Computed properties of Ru3RhCo2Al6 (Cm)

This crystal was built from Ru3IrCo2Al6 (Cm; itself made from RuAl by substitution) by replacing Ir by Rh.

Method
VASP relaxed the cell in PBEsol, with PBE PAW potentials (Al, Co, Ru_pv, Rh_pv), a 450 eV cutoff, Gaussian smearing of 0.1 eV. A copy was also relaxed with the machine-learned potential PET-OMat-S and r2SCAN (VASP).

Computing times, on virtual CPUs of a shared server
Method | k-points | One run
PBEsol (VASP) | 7×7×6 | 2.2 min on 6 CPUs
r2SCAN (VASP) | 7×7×6 | 3.7 min on 16 CPUs
PET-OMat-S | n/a | under 1 s on 1 CPU
One run is the wall time to compute the 12-atom cell from scratch, at fixed geometry with those k-points, plus any analysis of its bands, orbitals and charges, which differs between methods.

The density of states is a broadened average over interpolated bands, and can be 20% or more from the value at the Fermi level itself. The orbitals' densities at the program's own Fermi level add up to more than the PBEsol density of states. Two such values in three are over 10% too low, and some by half. The properties listed below are for a state with no moment on Co.

Structure
data_Ru3RhCo2Al6
_symmetry_space_group_name_H-M 'Cm'
_symmetry_Int_Tables_number 8
_cell_length_a 8.309
_cell_length_b 5.845
_cell_length_c 6.565
_cell_angle_alpha 90
_cell_angle_beta 108.73
_cell_angle_gamma 90
loop_
_atom_site_label
_atom_site_fract_x
_atom_site_fract_y
_atom_site_fract_z
Al1 0.2487 0.2468 0.9998
Al2 0.0866 0.2484 0.3382
Al3 0.4145 0.2448 0.6619
Co1 0.3332 0 0.3331
Co2 0.1658 0 0.6658
Ru1 0.4962 0 0.001
Ru2 0.8372 0 0.3344
Ru3 0.6664 0 0.6666
Rh1 0.0018 0 0.9993

Properties
Property | Method and value
Formation energy (eV/atom) | PBEsol gives −0.724, PET-OMat-S gives −0.716
Volume per atom (Å³) | PBEsol gives 12.58, PET-OMat-S gives 12.94, r2SCAN gives 12.67
Bulk modulus (GPa) | PET-OMat-S gives 188
Density of states within 0.4 eV of E_F (states/eV per atom) | PBEsol gives 0.47, r2SCAN gives 0.40

It has no band gap in PBEsol, and the states at the Fermi level are mainly Ru d and Co d.

Stability
At 0 K, PET-OMat-S finds no imaginary vibration in a supercell of 48 atoms.